Crystal record: Li4MoO4 (I4/m)

Li4MoO4 was derived from Li4NbO4 (I4/m) by replacing Nb by Mo.

How was it computed?
We optimised the atoms and lattice with plane-wave PBE in VASP, keeping the symmetry. For comparison we relaxed it with the machine-learned potential PET-OMat-S.

Computing times, on virtual CPUs of a shared server
Method | k-points | One run
PBE (VASP) | 10×10×10 | 4.4 min on 4 CPUs
PET-OMat-S | n/a | under 1 s on 1 CPU
One run is the wall time to compute the 9-atom cell from scratch, at fixed geometry with those k-points, plus any analysis of its bands, orbitals and charges, which differs between methods.

Bulk Li4MoO4 was computed with parallel spins. At its relaxed geometry under PBE, one antiparallel start ends about 70 meV per magnetic atom higher, and no other order was tried. A review of the runs doubts the spin moment per atom, as the k-mesh, or the interpolation on it, may be too coarse.

What does the calculation predict?
Method | Formation energy (eV/atom) | Spin moment per atom (μB) | Volume per atom (Å³) | Bulk modulus (GPa)
PBE | −1.926 | 0.07 | 10.55 | n/a
PET-OMat-S | n/a | n/a | 10.63 | 74

It has no band gap in PBE, and the states at the Fermi level are mainly Mo d and O p.

What is known of its stability?
At 0 K, PET-OMat-S finds no imaginary vibration in a supercell of 72 atoms.

Where are the atoms?
The crystal is tetragonal (I4/m). Its primitive cell in JSON:
{"lattice_angstrom": [[-3.8402, -1.6102, 3.8402], [3.8402, -1.6102, -3.8402], [3.8402, 1.6102, 3.8402]], "species": ["Li", "Li", "Li", "Li", "O", "O", "O", "O", "Mo"], "fractional": [[0.669, 0.1568, 0.8258], [0.1568, 0.331, 0.4877], [0.8432, 0.669, 0.5123], [0.331, 0.8432, 0.1742], [0.2384, 0.0782, 0.3166], [0.0782, 0.7616, 0.8398], [0.9218, 0.2384, 0.1602], [0.7616, 0.9218, 0.6834], [0.0, 0.0, 0.0]]}